Relaxed structures: BaSrTiS4

In BaSrTiS4, every Ti atom was replaced by Zr or Hf. Each began in the structure of BaSrTiS4, and the atoms and the lattice relaxed within its symmetry.

BaSrZrS4 (P21/m), unstable to distortion according to a learned potential, relaxed in r2SCAN:
{"group": "P2_1/m", "cell": {"a": 7.164, "b": 7.014, "c": 8.655, "beta": 107.81}, "sites": [["Ba", "2e", 0.2417, 0.75, 0.4397], ["S", "2e", 0.0567, 0.25, 0.9087], ["S", "2e", 0.0605, 0.25, 0.3649], ["S", "4f", 0.4902, 0.5049, 0.2415], ["Sr", "2e", 0.2892, 0.75, 0.9482], ["Zr", "2e", 0.2549, 0.25, 0.1842]]}

BaSrHfS4 (P21/m), unstable to distortion according to a learned potential, relaxed in r2SCAN:
{"group": "P2_1/m", "cell": {"a": 7.113, "b": 6.997, "c": 8.655, "beta": 107.89}, "sites": [["Ba", "2e", 0.2381, 0.75, 0.4377], ["Hf", "2e", 0.2591, 0.25, 0.1858], ["S", "2e", 0.0638, 0.25, 0.9118], ["S", "2e", 0.0639, 0.25, 0.364], ["S", "4f", 0.4907, 0.5049, 0.2426], ["Sr", "2e", 0.2872, 0.75, 0.949]]}

BaSrZrS4 (P21/m), held on the lattice of BaSrTiS4, relaxed in r2SCAN:
{"group": "P2_1/m", "cell": {"a": 6.869, "b": 6.787, "c": 8.665, "beta": 108.31}, "sites": [["Ba", "2e", 0.2371, 0.75, 0.4373], ["S", "2e", 0.0678, 0.25, 0.909], ["S", "2e", 0.0703, 0.25, 0.3708], ["S", "4f", 0.4918, 0.0114, 0.7538], ["Sr", "2e", 0.2863, 0.75, 0.9489], ["Zr", "2e", 0.2656, 0.25, 0.1876]]}
